Relaxed structures: Hg2Ga2Se3Te

The amount of Cd in Hg2Ga2Se3Te was varied, by putting it in place of one Hg atom (1-fold site) in cells of 32 and 16 atoms. In each cell the atoms and the lattice relaxed.

Cd substituting for Hg (1-fold site) in Hg2Ga2Se3Te (P3m1), 12.5% Cd, relaxed in PBE+D3(BJ) (VASP):
{"group": "P3m1", "cell": {"a": 7.509, "c": 16.956}, "sites": [["Cd", "1a", 0, 0, 0.5646], ["Ga", "1a", 0, 0, 0.4132], ["Ga", "1c", "2/3", "1/3", 0.9257], ["Ga", "3d", 0.1662, 0.3325, 0.9259], ["Ga", "3d", 0.5006, 0.0011, 0.404], ["Hg", "1c", "2/3", "1/3", 0.0742], ["Hg", "3d", 0.0029, 0.5015, 0.5527], ["Hg", "3d", 0.1663, 0.3326, 0.0744], ["Se", "1a", 0, 0, 0.171], ["Se", "1a", 0, 0, 0.8541], ["Se", "1b", "1/3", "2/3", 0.335], ["Se", "3d", 0.0005, 0.5002, 0.8551], ["Se", "3d", 0.3287, 0.1644, 0.3364], ["Se", "3d", 0.5001, 0.0002, 0.1704], ["Te", "1b", "1/3", "2/3", 0.6765], ["Te", "3d", 0.3421, 0.1711, 0.6764]]}

Cd substituting for Hg (1-fold site) in Hg2Ga2Se3Te (P3m1), 25% Cd, relaxed in PBE+D3(BJ) (VASP):
16
Lattice="1.8808 -3.2576 0 -3.7616 0 0 0 0 -33.7585" pbc="T T T"
Ga 0 0 -32.533
Se 0 -2.172 -31.332
Te -1.881 -1.086 -28.307
Hg 0 -2.172 -26.249
Ga 0 -2.172 -23.729
Se -1.881 -1.086 -22.545
Se 0 -2.172 -19.744
Hg 0 0 -18.12
Ga 0 0 -15.602
Se 0 -2.172 -14.402
Te -1.881 -1.086 -11.381
Cd 0 -2.172 -9.416
Ga 0 -2.172 -6.853
Se -1.881 -1.086 -5.644
Se 0 -2.172 -2.918
Hg 0 0 -1.292
